Relaxed structures: TaZn7

A uniaxial stress strained TaZn7 along [111]. Positive strain is tensile. The atoms and the rest of the lattice relaxed, so that the only stress is the imposed one.

TaZn7 (Fm-3m), relaxed in OFR2 (VASP):
{"group": "Fm-3m", "cell": {"a": 7.761}, "sites": [["Ta", "4a", 0, 0, 0], ["Zn", "4b", 0, 0, 0.5], ["Zn", "24d", 0, 0.25, 0.25]]}

TaZn7 (Fm-3m), -1.5% uniaxial strain along [111], relaxed in r2SCAN (VASP):
{"group": "R-3m", "cell": {"a": 5.536, "c": 13.3}, "sites": [["Ta", "3a", 0, 0, 0], ["Zn", "3b", 0, 0, 0.5], ["Zn", "9d", 0, 0.5, 0.5], ["Zn", "9e", 0, 0.5, 0]]}

TaZn7 (Fm-3m), -1.5% uniaxial strain along [111], relaxed in PBEsol (Quantum ESPRESSO):
{"group": "R-3m", "cell": {"a": 5.498, "c": 13.209}, "sites": [["Ta", "3a", 0, 0, 0], ["Zn", "3b", 0, 0, 0.5], ["Zn", "9d", 0, 0.5, 0.5], ["Zn", "9e", 0, 0.5, 0]]}

TaZn7 (Fm-3m), -1.5% uniaxial strain along [111], relaxed in OFR2 (VASP):
{"group": "R-3m", "cell": {"a": 5.504, "c": 13.238}, "sites": [["Ta", "3a", 0, 0, 0], ["Zn", "3b", 0, 0, 0.5], ["Zn", "9d", 0, 0.5, 0.5], ["Zn", "9e", 0, 0.5, 0]]}

TaZn7 (Fm-3m), +1.5% uniaxial strain along [111], relaxed in r2SCAN (VASP):
{"group": "R-3m", "cell": {"a": 5.492, "c": 13.705}, "sites": [["Ta", "3a", 0, 0, 0], ["Zn", "3b", 0, 0, 0.5], ["Zn", "9d", 0, 0.5, 0.5], ["Zn", "9e", 0, 0.5, 0]]}

TaZn7 (Fm-3m), +1.5% uniaxial strain along [111], relaxed in PBEsol (Quantum ESPRESSO):
{"group": "R-3m", "cell": {"a": 5.454, "c": 13.611}, "sites": [["Ta", "3a", 0, 0, 0], ["Zn", "3b", 0, 0, 0.5], ["Zn", "9d", 0, 0.5, 0.5], ["Zn", "9e", 0, 0.5, 0]]}

TaZn7 (Fm-3m), +1.5% uniaxial strain along [111], relaxed in OFR2 (VASP):
{"group": "R-3m", "cell": {"a": 5.469, "c": 13.641}, "sites": [["Ta", "3a", 0, 0, 0], ["Zn", "3b", 0, 0, 0.5], ["Zn", "9d", 0, 0.5, 0.5], ["Zn", "9e", 0, 0.5, 0]]}

TaZn7 (Fm-3m), +3% uniaxial strain along [111], relaxed in r2SCAN (VASP):
{"group": "R-3m", "cell": {"a": 5.473, "c": 13.907}, "sites": [["Ta", "3a", 0, 0, 0], ["Zn", "3b", 0, 0, 0.5], ["Zn", "9d", 0, 0.5, 0.5], ["Zn", "9e", 0, 0.5, 0]]}

TaZn7 (Fm-3m), +3% uniaxial strain along [111], relaxed in PBEsol (Quantum ESPRESSO):
{"group": "R-3m", "cell": {"a": 5.435, "c": 13.813}, "sites": [["Ta", "3a", 0, 0, 0], ["Zn", "3b", 0, 0, 0.5], ["Zn", "9d", 0, 0.5, 0.5], ["Zn", "9e", 0, 0.5, 0]]}

TaZn7 (Fm-3m), +3% uniaxial strain along [111], relaxed in OFR2 (VASP):
{"group": "R-3m", "cell": {"a": 5.449, "c": 13.842}, "sites": [["Ta", "3a", 0, 0, 0], ["Zn", "3b", 0, 0, 0.5], ["Zn", "9d", 0, 0.5, 0.5], ["Zn", "9e", 0, 0.5, 0]]}

TaZn7 (Fm-3m), +3% uniaxial strain along [111], other dimensions held, relaxed in r2SCAN (VASP):
{"group": "R-3m", "cell": {"a": 5.512, "c": 13.907}, "sites": [["Ta", "3a", 0, 0, 0], ["Zn", "3b", 0, 0, 0.5], ["Zn", "9d", 0, 0.5, 0.5], ["Zn", "9e", 0, 0.5, 0]]}

TaZn7 (Fm-3m), +3% uniaxial strain along [111], other dimensions held, relaxed in PBEsol (Quantum ESPRESSO):
{"group": "R-3m", "cell": {"a": 5.475, "c": 13.813}, "sites": [["Ta", "3a", 0, 0, 0], ["Zn", "3b", 0, 0, 0.5], ["Zn", "9d", 0, 0.5, 0.5], ["Zn", "9e", 0, 0.5, 0]]}

TaZn7 (Fm-3m), +3% uniaxial strain along [111], other dimensions held, relaxed in OFR2 (VASP):
{"group": "R-3m", "cell": {"a": 5.487, "c": 13.842}, "sites": [["Ta", "3a", 0, 0, 0], ["Zn", "3b", 0, 0, 0.5], ["Zn", "9d", 0, 0.5, 0.5], ["Zn", "9e", 0, 0.5, 0]]}
